Relaxed structures: BiSbTe2S

In BiSbTe2S, every Sb atom was replaced by P or As. Each began in the structure of BiSbTe2S, and the atoms and the lattice relaxed within its symmetry.

BiSbTe2S (P2/m), relaxed in LDA (CP2K):
{"group": "P2/m", "cell": {"a": 7.251, "b": 4.179, "c": 9.985, "beta": 104.03}, "sites": [["Bi", "2n", 0.1102, 0.5, 0.827], ["S", "1a", 0, 0, 0], ["S", "1e", 0.5, 0.5, 0], ["Sb", "2m", 0.3917, 0, 0.1703], ["Te", "2m", 0.2226, 0, 0.644], ["Te", "2n", 0.2908, 0.5, 0.3498]]}

BiPTe2S (P2/m), unstable to distortion according to a learned potential, relaxed in rVV10 (our DFT code):
{"group": "P2/m", "cell": {"a": 7.271, "b": 4.104, "c": 10.097, "beta": 104.17}, "sites": [["Bi", "2n", 0.1241, 0.5, 0.8404], ["P", "2m", 0.4086, 0, 0.1901], ["S", "1a", 0, 0, 0], ["S", "1e", 0.5, 0.5, 0], ["Te", "2m", 0.2438, 0, 0.6452], ["Te", "2n", 0.3026, 0.5, 0.3352]]}

BiPTe2S (P2/m), unstable to distortion according to a learned potential, relaxed in HSE06+D3(BJ) (our DFT code):
{"group": "P2/m", "cell": {"a": 7.054, "b": 3.938, "c": 9.71, "beta": 104.72}, "sites": [["Bi", "2n", 0.1224, 0.5, 0.8378], ["P", "2m", 0.4088, 0, 0.1832], ["S", "1a", 0, 0, 0], ["S", "1e", 0.5, 0.5, 0], ["Te", "2m", 0.2458, 0, 0.6416], ["Te", "2n", 0.3071, 0.5, 0.3332]]}

BiPTe2S (P2/m), unstable to distortion according to a learned potential, relaxed in LDA (CP2K):
{"group": "P2/m", "cell": {"a": 7.066, "b": 3.987, "c": 9.774, "beta": 104.08}, "sites": [["Bi", "2n", 0.117, 0.5, 0.8325], ["P", "2m", 0.3993, 0, 0.1684], ["S", "1a", 0, 0, 0], ["S", "1e", 0.5, 0.5, 0], ["Te", "2m", 0.2538, 0, 0.6468], ["Te", "2n", 0.3069, 0.5, 0.3284]]}

BiAsTe2S (P2/m), relaxed in rVV10 (our DFT code):
{"group": "P2/m", "cell": {"a": 7.301, "b": 4.168, "c": 10.184, "beta": 103.95}, "sites": [["As", "2m", 0.4022, 0, 0.181], ["Bi", "2n", 0.1183, 0.5, 0.8355], ["S", "1a", 0, 0, 0], ["S", "1e", 0.5, 0.5, 0], ["Te", "2m", 0.2354, 0, 0.6461], ["Te", "2n", 0.298, 0.5, 0.3386]]}

BiAsTe2S (P2/m), relaxed in HSE06+D3(BJ) (our DFT code):
{"group": "P2/m", "cell": {"a": 7.064, "b": 4.014, "c": 9.769, "beta": 104.24}, "sites": [["As", "2m", 0.4028, 0, 0.1797], ["Bi", "2n", 0.1183, 0.5, 0.834], ["S", "1a", 0, 0, 0], ["S", "1e", 0.5, 0.5, 0], ["Te", "2m", 0.2356, 0, 0.6408], ["Te", "2n", 0.3009, 0.5, 0.3402]]}

BiAsTe2S (P2/m), relaxed in LDA (CP2K):
{"group": "P2/m", "cell": {"a": 7.097, "b": 4.05, "c": 9.888, "beta": 103.89}, "sites": [["As", "2m", 0.3963, 0, 0.1686], ["Bi", "2n", 0.115, 0.5, 0.8312], ["S", "1a", 0, 0, 0], ["S", "1e", 0.5, 0.5, 0], ["Te", "2m", 0.242, 0, 0.6462], ["Te", "2n", 0.3012, 0.5, 0.3349]]}

BiAsTe2S (P2/m), held on the lattice of BiSbTe2S, relaxed in r2SCAN+D3(BJ) (our DFT code):
{"group": "P2/m", "cell": {"a": 7.294, "b": 4.201, "c": 10.363, "beta": 103.62}, "sites": [["As", "2m", 0.4023, 0, 0.1749], ["Bi", "2n", 0.1222, 0.5, 0.8459], ["S", "1a", 0, 0, 0], ["S", "1e", 0.5, 0.5, 0], ["Te", "2m", 0.2431, 0, 0.6655], ["Te", "2n", 0.2965, 0.5, 0.3227]]}

BiAsTe2S (P2/m), held on the lattice of BiSbTe2S, relaxed in rVV10 (our DFT code):
{"group": "P2/m", "cell": {"a": 7.438, "b": 4.287, "c": 10.324, "beta": 103.9}, "sites": [["As", "2m", 0.4017, 0, 0.1791], ["Bi", "2n", 0.12, 0.5, 0.84], ["S", "1a", 0, 0, 0], ["S", "1e", 0.5, 0.5, 0], ["Te", "2m", 0.2394, 0, 0.6559], ["Te", "2n", 0.2973, 0.5, 0.3316]]}

BiAsTe2S (P2/m), held on the lattice of BiSbTe2S, relaxed in HSE06+D3(BJ) (our DFT code):
{"group": "P2/m", "cell": {"a": 7.186, "b": 4.139, "c": 9.916, "beta": 104.06}, "sites": [["As", "2m", 0.4021, 0, 0.178], ["Bi", "2n", 0.1206, 0.5, 0.8395], ["S", "1a", 0, 0, 0], ["S", "1e", 0.5, 0.5, 0], ["Te", "2m", 0.2399, 0, 0.6517], ["Te", "2n", 0.2998, 0.5, 0.3327]]}

BiAsTe2S (P2/m), held on the lattice of BiSbTe2S, relaxed in LDA (CP2K):
{"group": "P2/m", "cell": {"a": 7.253, "b": 4.179, "c": 9.985, "beta": 104.04}, "sites": [["As", "2m", 0.3958, 0, 0.1663], ["Bi", "2n", 0.1164, 0.5, 0.8362], ["S", "1a", 0, 0, 0], ["S", "1e", 0.5, 0.5, 0], ["Te", "2m", 0.2458, 0, 0.6568], ["Te", "2n", 0.3011, 0.5, 0.3275]]}
